Relaxed structures: Mg2Si

A uniaxial stress strained Mg2Si along [001]. Positive strain is tensile. The atoms and the rest of the lattice relaxed, so that the only stress is the imposed one.

Mg2Si (Pnma), relaxed in r2SCAN (VASP):
{"group": "Pnma", "cell": {"a": 6.995, "b": 4.182, "c": 7.98}, "sites": [["Mg", "4c", 0.0324, 0.25, 0.8341], ["Mg", "4c", 0.1397, 0.25, 0.4386], ["Si", "4c", 0.2469, 0.75, 0.6244]]}

Mg2Si (Pnma), relaxed in PBEsol (VASP):
{"group": "Pnma", "cell": {"a": 6.977, "b": 4.167, "c": 8.003}, "sites": [["Mg", "4c", 0.0329, 0.25, 0.8338], ["Mg", "4c", 0.1402, 0.25, 0.4395], ["Si", "4c", 0.2469, 0.75, 0.6266]]}

Mg2Si (Pnma), relaxed in BEEF-vdW (VASP):
{"group": "Pnma", "cell": {"a": 7.02, "b": 4.192, "c": 8.02}, "sites": [["Mg", "4c", 0.0325, 0.25, 0.8344], ["Mg", "4c", 0.1397, 0.25, 0.4395], ["Si", "4c", 0.247, 0.75, 0.6262]]}

Mg2Si (Pnma), -1.6% uniaxial strain along [001], relaxed in r2SCAN (VASP):
{"group": "Pnma", "cell": {"a": 7.012, "b": 4.2, "c": 7.852}, "sites": [["Mg", "4c", 0.0326, 0.25, 0.8332], ["Mg", "4c", 0.1395, 0.25, 0.439], ["Si", "4c", 0.2463, 0.75, 0.6233]]}

Mg2Si (Pnma), -1.6% uniaxial strain along [001], relaxed in PBEsol (VASP):
{"group": "Pnma", "cell": {"a": 6.995, "b": 4.19, "c": 7.874}, "sites": [["Mg", "4c", 0.0328, 0.25, 0.8334], ["Mg", "4c", 0.14, 0.25, 0.4402], ["Si", "4c", 0.2463, 0.75, 0.6257]]}

Mg2Si (Pnma), -1.6% uniaxial strain along [001], relaxed in BEEF-vdW (VASP):
{"group": "Pnma", "cell": {"a": 7.038, "b": 4.212, "c": 7.892}, "sites": [["Mg", "4c", 0.0323, 0.25, 0.8341], ["Mg", "4c", 0.1394, 0.25, 0.44], ["Si", "4c", 0.2463, 0.75, 0.6252]]}

Mg2Si (Pnma), -0.8% uniaxial strain along [001], relaxed in r2SCAN (VASP):
{"group": "Pnma", "cell": {"a": 7.004, "b": 4.191, "c": 7.916}, "sites": [["Mg", "4c", 0.0326, 0.25, 0.8337], ["Mg", "4c", 0.1396, 0.25, 0.4388], ["Si", "4c", 0.2466, 0.75, 0.6239]]}

Mg2Si (Pnma), -0.8% uniaxial strain along [001], relaxed in PBEsol (VASP):
{"group": "Pnma", "cell": {"a": 6.986, "b": 4.179, "c": 7.938}, "sites": [["Mg", "4c", 0.0329, 0.25, 0.8336], ["Mg", "4c", 0.1401, 0.25, 0.4399], ["Si", "4c", 0.2466, 0.75, 0.6262]]}

Mg2Si (Pnma), -0.8% uniaxial strain along [001], relaxed in BEEF-vdW (VASP):
{"group": "Pnma", "cell": {"a": 7.029, "b": 4.202, "c": 7.956}, "sites": [["Mg", "4c", 0.0325, 0.25, 0.8342], ["Mg", "4c", 0.1396, 0.25, 0.4398], ["Si", "4c", 0.2467, 0.75, 0.6258]]}

Mg2Si (Pnma), +0.8% uniaxial strain along [001], relaxed in r2SCAN (VASP):
{"group": "Pnma", "cell": {"a": 6.987, "b": 4.173, "c": 8.044}, "sites": [["Mg", "4c", 0.032, 0.25, 0.8345], ["Mg", "4c", 0.1398, 0.25, 0.4383], ["Si", "4c", 0.2471, 0.75, 0.6248]]}

Mg2Si (Pnma), +0.8% uniaxial strain along [001], relaxed in PBEsol (VASP):
{"group": "Pnma", "cell": {"a": 6.97, "b": 4.155, "c": 8.066}, "sites": [["Mg", "4c", 0.0328, 0.25, 0.834], ["Mg", "4c", 0.1402, 0.25, 0.439], ["Si", "4c", 0.2472, 0.75, 0.6269]]}

Mg2Si (Pnma), +0.8% uniaxial strain along [001], relaxed in BEEF-vdW (VASP):
{"group": "Pnma", "cell": {"a": 7.012, "b": 4.181, "c": 8.084}, "sites": [["Mg", "4c", 0.0322, 0.25, 0.8345], ["Mg", "4c", 0.1398, 0.25, 0.4391], ["Si", "4c", 0.2472, 0.75, 0.6266]]}

Mg2Si (Pnma), +1.6% uniaxial strain along [001], relaxed in r2SCAN (VASP):
{"group": "Pnma", "cell": {"a": 6.977, "b": 4.166, "c": 8.108}, "sites": [["Mg", "4c", 0.0314, 0.25, 0.835], ["Mg", "4c", 0.1398, 0.25, 0.4381], ["Si", "4c", 0.2473, 0.75, 0.6251]]}

Mg2Si (Pnma), +1.6% uniaxial strain along [001], relaxed in PBEsol (VASP):
{"group": "Pnma", "cell": {"a": 6.963, "b": 4.142, "c": 8.13}, "sites": [["Mg", "4c", 0.0325, 0.25, 0.8342], ["Mg", "4c", 0.1403, 0.25, 0.4385], ["Si", "4c", 0.2473, 0.75, 0.6273]]}

Mg2Si (Pnma), +1.6% uniaxial strain along [001], relaxed in BEEF-vdW (VASP):
{"group": "Pnma", "cell": {"a": 7.003, "b": 4.17, "c": 8.148}, "sites": [["Mg", "4c", 0.0319, 0.25, 0.8348], ["Mg", "4c", 0.1399, 0.25, 0.4386], ["Si", "4c", 0.2474, 0.75, 0.6268]]}

Mg2Si (Pnma), +1.6% uniaxial strain along [001], other dimensions held, relaxed in r2SCAN (VASP):
{"group": "Pnma", "cell": {"a": 6.995, "b": 4.182, "c": 8.108}, "sites": [["Mg", "4c", 0.0313, 0.25, 0.8352], ["Mg", "4c", 0.1397, 0.25, 0.4381], ["Si", "4c", 0.2472, 0.75, 0.6248]]}

Mg2Si (Pnma), +1.6% uniaxial strain along [001], other dimensions held, relaxed in PBEsol (VASP):
{"group": "Pnma", "cell": {"a": 6.978, "b": 4.167, "c": 8.13}, "sites": [["Mg", "4c", 0.0323, 0.25, 0.8344], ["Mg", "4c", 0.1403, 0.25, 0.4387], ["Si", "4c", 0.2473, 0.75, 0.6269]]}

Mg2Si (Pnma), +1.6% uniaxial strain along [001], other dimensions held, relaxed in BEEF-vdW (VASP):
{"group": "Pnma", "cell": {"a": 7.02, "b": 4.192, "c": 8.148}, "sites": [["Mg", "4c", 0.0316, 0.25, 0.8351], ["Mg", "4c", 0.1398, 0.25, 0.4387], ["Si", "4c", 0.2473, 0.75, 0.6265]]}
